Relaxed structures: Zr2Si

In Zr2Si, one Zr atom in 16 was replaced by Al or Rh. All runs used one cell of 24 atoms, in which the atoms and the lattice relaxed.

Zr2Si (I4/mcm), relaxed in HSE12:
{"group": "I4/mcm", "cell": {"a": 6.619, "c": 5.267}, "sites": [["Si", "4a", 0, 0, 0.25], ["Zr", "8h", 0.1567, 0.3433, 0.5]]}

Al substituting for Zr in Zr2Si (I4/mcm), 1 in 16, relaxed in r2SCAN:
{"group": "Imm2", "cell": {"a": 9.391, "b": 10.523, "c": 9.323}, "sites": [["Al", "2a", 0, 0, 0.6549], ["Si", "8e", 0.246, 0.3725, 0.2523], ["Si", "8e", 0.2497, 0.1247, 0.2494], ["Zr", "2a", 0, 0, 0.341], ["Zr", "2b", 0, 0.5, 0.3423], ["Zr", "2b", 0, 0.5, 0.6579], ["Zr", "4c", 0.1555, 0.5, 0.9995], ["Zr", "4c", 0.1584, 0, 0.9994], ["Zr", "4d", 0, 0.2482, 0.1567], ["Zr", "4d", 0, 0.2483, 0.8397], ["Zr", "8e", 0.1567, 0.2465, 0.5015]]}

Al substituting for Zr in Zr2Si (I4/mcm), 1 in 16, relaxed in PBEsol:
{"group": "Imm2", "cell": {"a": 9.277, "b": 10.463, "c": 9.231}, "sites": [["Al", "2a", 0, 0, 0.6558], ["Si", "8e", 0.246, 0.3727, 0.2526], ["Si", "8e", 0.2496, 0.1247, 0.2492], ["Zr", "2a", 0, 0, 0.3406], ["Zr", "2b", 0, 0.5, 0.3422], ["Zr", "2b", 0, 0.5, 0.6579], ["Zr", "4c", 0.1559, 0.5, 0.9994], ["Zr", "4c", 0.1585, 0, 0.9994], ["Zr", "4d", 0, 0.2483, 0.1563], ["Zr", "4d", 0, 0.2488, 0.8401], ["Zr", "8e", 0.1566, 0.2463, 0.5014]]}

Al substituting for Zr in Zr2Si (I4/mcm), 1 in 16, relaxed in r2SCAN+SOC:
{"group": "Imm2", "cell": {"a": 9.39, "b": 10.522, "c": 9.323}, "sites": [["Al", "2a", 0, 0, 0.6549], ["Si", "8e", 0.246, 0.3725, 0.2523], ["Si", "8e", 0.2497, 0.1248, 0.2494], ["Zr", "2a", 0, 0, 0.341], ["Zr", "2b", 0, 0.5, 0.3423], ["Zr", "2b", 0, 0.5, 0.6579], ["Zr", "4c", 0.1556, 0.5, 0.9995], ["Zr", "4c", 0.1584, 0, 0.9994], ["Zr", "4d", 0, 0.2482, 0.1568], ["Zr", "4d", 0, 0.2483, 0.8397], ["Zr", "8e", 0.1567, 0.2465, 0.5015]]}

Al substituting for Zr in Zr2Si (I4/mcm), 1 in 16, relaxed in HSE06:
{"group": "Imm2", "cell": {"a": 9.394, "b": 10.478, "c": 9.303}, "sites": [["Al", "2a", 0, 0, 0.6529], ["Si", "8e", 0.2452, 0.3725, 0.2523], ["Si", "8e", 0.2497, 0.1248, 0.2497], ["Zr", "2a", 0, 0, 0.3414], ["Zr", "2b", 0, 0.5, 0.343], ["Zr", "2b", 0, 0.5, 0.6579], ["Zr", "4c", 0.1545, 0.5, 0.9993], ["Zr", "4c", 0.1579, 0, 0.9995], ["Zr", "4d", 0, 0.2479, 0.1568], ["Zr", "4d", 0, 0.2479, 0.8395], ["Zr", "8e", 0.1565, 0.2467, 0.5016]]}

Rh substituting for Zr in Zr2Si (I4/mcm), 1 in 16, relaxed in r2SCAN:
{"group": "Imm2", "cell": {"a": 9.169, "b": 10.625, "c": 9.33}, "sites": [["Rh", "2a", 0, 0, 0.6695], ["Si", "8e", 0.2415, 0.1208, 0.7484], ["Si", "8e", 0.2473, 0.123, 0.2501], ["Zr", "2a", 0, 0, 0.355], ["Zr", "2b", 0, 0.5, 0.3368], ["Zr", "2b", 0, 0.5, 0.6568], ["Zr", "4c", 0.1577, 0, 0.0016], ["Zr", "4c", 0.1631, 0.5, 0.0002], ["Zr", "4d", 0, 0.2516, 0.8408], ["Zr", "4d", 0, 0.2535, 0.1543], ["Zr", "8e", 0.1591, 0.2539, 0.4986]]}

Rh substituting for Zr in Zr2Si (I4/mcm), 1 in 16, relaxed in PBEsol:
{"group": "Imm2", "cell": {"a": 9.067, "b": 10.554, "c": 9.236}, "sites": [["Rh", "2a", 0, 0, 0.6701], ["Si", "8e", 0.2416, 0.1214, 0.7485], ["Si", "8e", 0.2471, 0.1234, 0.2497], ["Zr", "2a", 0, 0, 0.3566], ["Zr", "2b", 0, 0.5, 0.3365], ["Zr", "2b", 0, 0.5, 0.6572], ["Zr", "4c", 0.1572, 0, 0.0013], ["Zr", "4c", 0.1634, 0.5, 0.0001], ["Zr", "4d", 0, 0.2523, 0.8413], ["Zr", "4d", 0, 0.254, 0.1539], ["Zr", "8e", 0.1587, 0.2533, 0.4984]]}

Rh substituting for Zr in Zr2Si (I4/mcm), 1 in 16, relaxed in r2SCAN+SOC:
{"group": "Imm2", "cell": {"a": 9.17, "b": 10.624, "c": 9.329}, "sites": [["Rh", "2a", 0, 0, 0.6694], ["Si", "8e", 0.2416, 0.1208, 0.7484], ["Si", "8e", 0.2473, 0.123, 0.2501], ["Zr", "2a", 0, 0, 0.3549], ["Zr", "2b", 0, 0.5, 0.3368], ["Zr", "2b", 0, 0.5, 0.6569], ["Zr", "4c", 0.1577, 0, 0.0016], ["Zr", "4c", 0.1631, 0.5, 0.0002], ["Zr", "4d", 0, 0.2515, 0.8408], ["Zr", "4d", 0, 0.2535, 0.1542], ["Zr", "8e", 0.1591, 0.2539, 0.4986]]}

Rh substituting for Zr in Zr2Si (I4/mcm), 1 in 16, relaxed in HSE06:
{"group": "Imm2", "cell": {"a": 9.147, "b": 10.596, "c": 9.306}, "sites": [["Rh", "2a", 0, 0, 0.6684], ["Si", "8e", 0.2415, 0.1208, 0.7484], ["Si", "8e", 0.247, 0.1229, 0.2504], ["Zr", "2a", 0, 0, 0.3552], ["Zr", "2b", 0, 0.5, 0.3371], ["Zr", "2b", 0, 0.5, 0.6564], ["Zr", "4c", 0.1581, 0, 0.0018], ["Zr", "4c", 0.1632, 0.5, 0.0005], ["Zr", "4d", 0, 0.2516, 0.8405], ["Zr", "4d", 0, 0.2538, 0.1535], ["Zr", "8e", 0.1592, 0.2548, 0.4988]]}

Rh substituting for Zr in Zr2Si (I4/mcm), 1 in 16, relaxed in HSE12:
{"group": "Imm2", "cell": {"a": 9.145, "b": 10.585, "c": 9.303}, "sites": [["Rh", "2a", 0, 0, 0.668], ["Si", "8e", 0.2414, 0.1207, 0.7485], ["Si", "8e", 0.247, 0.1228, 0.2505], ["Zr", "2a", 0, 0, 0.3546], ["Zr", "2b", 0, 0.5, 0.3373], ["Zr", "2b", 0, 0.5, 0.6561], ["Zr", "4c", 0.1582, 0, 0.0019], ["Zr", "4c", 0.1632, 0.5, 0.0006], ["Zr", "4d", 0, 0.2515, 0.8404], ["Zr", "4d", 0, 0.2538, 0.1532], ["Zr", "8e", 0.1591, 0.255, 0.4989]]}
